Crystal record: NbIn3 (I4/mmm)

This crystal was derived from TiAl3 (I4/mmm) by replacing Al by In, then replacing Ti by Nb.

How was it computed?
r2SCAN: meta-GGA DFT (our DFT code), gave the structure
HSE06: hybrid DFT (our DFT code), relaxed for itself
PBEsol: plane-wave DFT (our DFT code), relaxed for itself
PET-OMat-S: machine-learned potential, relaxed for itself

Computing times, on virtual CPUs of a shared AMD EPYC server
Method | k-points | One run
r2SCAN (our DFT code) | 10×10×10 | 33 s on 1 CPU
PBEsol (our DFT code) | 10×10×10 | 21 s on 1 CPU
r2SCAN+SOC (VASP) | 10×10×10 | not given
SCAN (VASP) | 10×10×10 | not given
HSE06 (our DFT code) | 8×8×8 | 30 s on 4 CPUs
PET-OMat-S | n/a | under 1 s on 1 CPU
PBEsol+DMFT (w2dynamics) | 12×12×12 | not given
One run is the wall time to compute the 4-atom cell from scratch, at fixed geometry with those k-points, plus any analysis of its bands, orbitals and charges, which differs between methods. DMFT's k-points and times are for primitive cells, which can have fewer atoms, and one run covers its bands and all the iterations of its loop.

The Fermi velocity is from interpolated bands, which at times puts it 10 to 20% too low. HSE06 tends to make a metal's bands too wide and its moments too large, so a GGA is often nearer to measurement. The density of states is a broadened average over interpolated bands, and can be 20% or more from the value at the Fermi level itself.

Where are the atoms?
{"space_group": "I4/mmm (No. 139)", "abc_angstrom": [4.181, 4.181, 9.507], "angles": [90, 90, 90], "sites": [["In", "2b", 0, 0, 0.5], ["In", "4d", 0, 0.5, 0.25], ["Nb", "2a", 0, 0, 0]]}

What does the calculation predict?
Property | r2SCAN | HSE06 | PBEsol | PET-OMat-S
Formation energy (eV/atom) | −0.035 | −0.025 | 0.007 | 0.068
Volume per atom (Å³) | 20.77 | 20.64 | 20.30 | 21.43
Bulk modulus (GPa) | n/a | 105 | 105 | 88
Density of states at E_F (states/eV per atom) | 0.17 | 0.11 | 0.22 | n/a
Shear modulus (GPa) | n/a | 64 | 62 | 41
Debye temperature from elasticity (K) | n/a | 325 | 318 | 263
Highest phonon at Γ (cm⁻¹) | 179 | 181 | 182 | 162
Mean Fermi velocity (10⁵ m/s) | 3.1 | n/a | 3.0 | n/a

It has no band gap in r2SCAN, and the states at the Fermi level are mainly Nb d. It has none in HSE06 either. Dynamical mean-field theory (PBEsol+DMFT in w2dynamics; U = 3 eV and J = 0.48 eV on Nb d) describes the paramagnet at 600 K. Such results depend on U and J. The paramagnet is a Fermi liquid. It has a mass enhancement of 1.1 and no large unscreened d moment.

What is known of its stability?
At 0 K, r2SCAN finds no imaginary vibration at the zone centre.